Crystal record: Zr3In (Pm-3n)

This crystal was built from Zr3Zn (Pm-3n) by replacing Zn by In.

How was it computed?
We optimised the atoms and lattice with plane-wave r2SCAN in our DFT code, keeping the symmetry. We then ran the hybrid HSE06 (our DFT code) on the result. For comparison we relaxed it with PBEsol (our DFT code).

Computing times, on virtual CPUs of a shared AMD EPYC server
Method | k-points | One run
r2SCAN (our DFT code) | 7×7×7 | 25 s on 1 CPU
PBEsol (our DFT code) | 7×7×7 | 11 s on 1 CPU
TPSS (VASP) | 7×7×7 | not given
r2SCAN-L (VASP) | 7×7×7 | not given
HSE06 (our DFT code) | 6×6×6 | 38 s on 6 CPUs
One run is the wall time to compute the 8-atom cell from scratch, at fixed geometry with those k-points, plus any analysis of its bands, orbitals and charges, which differs between methods.

The resistivity is only the part that phonons cause in a perfect, ordered crystal, by the Boltzmann equation with harmonic phonons and no thermal expansion. In tests, half of 74 compounds measured 1.1 to 2 times r2SCAN's value, or 1.2 to 2.1 times PBEsol's, in part from their defects. A quarter measured more, carbides often several times as much, and a few about a third less than was computed. With a mean free path under about 3 nm a real metal's resistivity begins to saturate. That is left out, and may be why PBEsol puts titanium's and vanadium's about 25% high. Vanadium's is 60% high in r2SCAN, which makes its coupling too strong. HSE06 tends to make a metal's bands too wide and its moments too large, so a GGA is often nearer to measurement. The density of states is a broadened average over interpolated bands, and can be 20% or more from the value at the Fermi level itself.

What does the calculation predict?
Property | r2SCAN | HSE06 | PBEsol
Formation energy (eV/atom) | −0.292 | n/a | −0.279
Volume per atom (Å³) | 22.48 | n/a | 21.64
Resistivity from phonons at 300 K (mean over directions), in μΩ cm | 59.1 | n/a | 49.9
Bulk modulus (GPa) | n/a | n/a | 106
Density of states at E_F (states/eV per atom) | 1.06 | 0.92 | 1.16

It has no band gap in r2SCAN, and the states at the Fermi level are mainly Zr d. It has none in HSE06 either.

What is known of its stability?
At 0 K, r2SCAN finds no imaginary vibration in a supercell of 64 atoms.

Where are the atoms?
The crystal is cubic, Pm-3n (No. 223), with a = 5.644 Å. Its sites are In 2a (0, 0, 0); Zr 6c (0, 1/2, 1/4).